Computed properties of Bi2ScInO (P4/mmm)

This crystal was built from Y2ScInO (P4/mmm) by replacing Y by Bi.

Method
The geometry is from r2SCAN (our DFT code, 500 eV cutoff) under symmetry constraints. Values from PBEsol (our DFT code), the machine-learned potential MACE-MPA-0 and OFR2 (VASP) follow a separate relaxation.

Computing times, on virtual CPUs of a shared AMD EPYC server
Method | k-points | One run
r2SCAN (our DFT code) | 8×8×8 | 59 s on 1 CPU
r2SCAN (VASP) | 8×8×8 | not given
PBEsol (our DFT code) | 8×8×8 | 32 s on 1 CPU
r2SCAN+rVV10 (our DFT code) | 8×8×8 | 44 s on 1 CPU
OFR2 (VASP) | 8×8×8 | not given
HSE06 (our DFT code) | 7×7×7 | 2.2 min on 4 CPUs
MACE-MPA-0 | n/a | under 1 s on 1 CPU
One run is the wall time to compute the 5-atom cell from scratch, at fixed geometry with those k-points, plus any analysis of its bands, orbitals and charges, which differs between methods.

A machine-learned potential finds that this structure, once disturbed, distorts and gains at least 254 meV per atom. OFR2 is an orbital-free form of r2SCAN, made for metals, which takes the density's Laplacian in place of the kinetic energy density. The density of states is a broadened average over interpolated bands, and can be 20% or more from the value at the Fermi level itself.

Structure
The crystal is tetragonal (P4/mmm). Its primitive cell in extended XYZ format, in Å:
5
Lattice="5.384 0 0 0 5.384 0 0 0 4.0716" pbc="T T T"
O 0 0 2.036
Sc 0 0 0
Bi 0 2.692 2.036
Bi 2.692 0 2.036
In 2.692 2.692 0

Properties
Method | Formation energy (eV/atom) | Volume per atom (Å³) | Density of states at E_F (states/eV per atom) | Highest phonon at Γ (cm⁻¹)
r2SCAN | −0.726 | 23.60 | 0.44 | 487
PBEsol | −0.757 | 22.90 | 0.47 | 501
MACE-MPA-0 | −0.729 | 24.77 | n/a | 448
OFR2 | −0.721 | 23.00 | 0.45 | n/a

It has no band gap in r2SCAN, and the states at the Fermi level are mainly Bi p and Sc d. It has none in HSE06 either.

Stability
At 0 K, r2SCAN finds it unstable, with imaginary vibration at the zone centre (down to 43i cm⁻¹).